Relaxed structures: InAlP2

In InAlP2, one P atom in 14 (next to 3 Al and 1 In) was replaced by S, Ge or Sn. All runs used one cell of 28 atoms, in which the atoms and the lattice relaxed.

S substituting for P (next to 3 Al and 1 In) in InAlP2 (R3m), 1 in 14, relaxed in PBEsol (GPAW):
{"group": "R3", "cell": {"a": 10.587, "c": 19.747}, "sites": [["Al", "3a", 0, 0, 0.8571], ["Al", "9b", 0.0486, 0.8053, 0.5247], ["Al", "9b", 0.1437, 0.4282, 0.8573], ["In", "3a", 0, 0, 0.3514], ["In", "9b", 0.0452, 0.8086, 0.0248], ["In", "9b", 0.1431, 0.4285, 0.3584], ["P", "3a", 0, 0, 0.9761], ["P", "9b", 0.0475, 0.8108, 0.6429], ["P", "9b", 0.0489, 0.8103, 0.154], ["P", "9b", 0.1412, 0.4251, 0.9765], ["P", "9b", 0.1424, 0.428, 0.4872], ["S", "3a", 0, 0, 0.4881]]}

Ge substituting for P (next to 3 Al and 1 In) in InAlP2 (R3m), 1 in 14, relaxed in PBEsol (GPAW):
{"group": "R3", "cell": {"a": 10.617, "c": 19.786}, "sites": [["Al", "3a", 0, 0, 0.7134], ["Al", "9b", 0.0496, 0.8051, 0.3808], ["Al", "9b", 0.1406, 0.4284, 0.7134], ["Ge", "3a", 0, 0, 0.3464], ["In", "3a", 0, 0, 0.217], ["In", "9b", 0.0504, 0.8116, 0.8832], ["In", "9b", 0.1438, 0.4284, 0.2145], ["P", "3a", 0, 0, 0.8334], ["P", "9b", 0.0447, 0.8096, 0.0115], ["P", "9b", 0.0492, 0.8075, 0.5007], ["P", "9b", 0.1428, 0.4289, 0.8324], ["P", "9b", 0.1437, 0.4313, 0.3433]]}

Sn substituting for P (next to 3 Al and 1 In) in InAlP2 (R3m), 1 in 14, spin-polarized, relaxed in PBEsol (GPAW):
{"group": "R3", "cell": {"a": 10.728, "c": 19.682}, "sites": [["Al", "3a", 0, 0, 0.8568], ["Al", "9b", 0.0533, 0.7942, 0.5235], ["Al", "9b", 0.1384, 0.4295, 0.8565], ["In", "3a", 0, 0, 0.3489], ["In", "9b", 0.0475, 0.8109, 0.0262], ["In", "9b", 0.1449, 0.4301, 0.3567], ["P", "3a", 0, 0, 0.9773], ["P", "9b", 0.04, 0.8096, 0.1555], ["P", "9b", 0.0489, 0.8073, 0.644], ["P", "9b", 0.1395, 0.4242, 0.9765], ["P", "9b", 0.1439, 0.4356, 0.4864], ["Sn", "3a", 0, 0, 0.4905]]}
